Relaxed structures: KBe2BO3F2

Hydrostatic pressure was applied to KBe2BO3F2. The atoms and the lattice relaxed at each pressure.

KBe2BO3F2 (R32), relaxed in LDA (Quantum ESPRESSO):
{"group": "R32", "cell": {"a": 4.392, "c": 17.405}, "sites": [["B", "3b", 0, 0, 0.5], ["Be", "6c", 0, 0, 0.1993], ["F", "6c", 0, 0, 0.286], ["K", "3a", 0, 0, 0], ["O", "9e", 0, 0.6891, 0.5]]}

KBe2BO3F2 (R32), at 5 GPa, relaxed in PBEsol (VASP):
{"group": "R32", "cell": {"a": 4.424, "c": 15.795}, "sites": [["B", "3b", 0, 0, 0.5], ["Be", "6c", 0, 0, 0.203], ["F", "6c", 0, 0, 0.2981], ["K", "3a", 0, 0, 0], ["O", "9e", 0, 0.6896, 0.5]]}

KBe2BO3F2 (R32), at 10 GPa, relaxed in PBEsol (VASP):
{"group": "R32", "cell": {"a": 4.411, "c": 14.266}, "sites": [["B", "3b", 0, 0, 0.5], ["Be", "6c", 0, 0, 0.2076], ["F", "6c", 0, 0, 0.3125], ["K", "3a", 0, 0, 0], ["O", "9e", 0, 0.6885, 0.5]]}

KBe2BO3F2 (R32), at 10 GPa, relaxed in r2SCAN (VASP):
{"group": "R32", "cell": {"a": 4.41, "c": 14.332}, "sites": [["B", "3b", 0, 0, 0.5], ["Be", "6c", 0, 0, 0.2073], ["F", "6c", 0, 0, 0.3113], ["K", "3a", 0, 0, 0], ["O", "9e", 0, 0.6892, 0.5]]}

KBe2BO3F2 (R32), at 15 GPa, relaxed in PBEsol (VASP):
{"group": "R32", "cell": {"a": 4.384, "c": 13.693}, "sites": [["B", "3b", 0, 0, 0.5], ["Be", "6c", 0, 0, 0.2095], ["F", "6c", 0, 0, 0.3187], ["K", "3a", 0, 0, 0], ["O", "9e", 0, 0.687, 0.5]]}

KBe2BO3F2 (R32), at 15 GPa, relaxed in r2SCAN (VASP):
{"group": "R32", "cell": {"a": 4.383, "c": 13.803}, "sites": [["B", "3b", 0, 0, 0.5], ["Be", "6c", 0, 0, 0.2091], ["F", "6c", 0, 0, 0.3169], ["K", "3a", 0, 0, 0], ["O", "9e", 0, 0.6879, 0.5]]}

KBe2BO3F2 (R32), at 20 GPa, relaxed in PBEsol (VASP):
{"group": "R32", "cell": {"a": 4.357, "c": 13.347}, "sites": [["B", "3b", 0, 0, 0.5], ["Be", "6c", 0, 0, 0.2108], ["F", "6c", 0, 0, 0.3226], ["K", "3a", 0, 0, 0], ["O", "9e", 0, 0.6855, 0.5]]}

KBe2BO3F2 (R32), at 20 GPa, relaxed in LDA (Quantum ESPRESSO):
{"group": "R32", "cell": {"a": 4.315, "c": 13.111}, "sites": [["B", "3b", 0, 0, 0.5], ["Be", "6c", 0, 0, 0.2112], ["F", "6c", 0, 0, 0.3244], ["K", "3a", 0, 0, 0], ["O", "9e", 0, 0.6845, 0.5]]}

KBe2BO3F2 (R32), at 20 GPa, relaxed in r2SCAN (VASP):
{"group": "R32", "cell": {"a": 4.357, "c": 13.466}, "sites": [["B", "3b", 0, 0, 0.5], ["Be", "6c", 0, 0, 0.2102], ["F", "6c", 0, 0, 0.3206], ["K", "3a", 0, 0, 0], ["O", "9e", 0, 0.6866, 0.5]]}
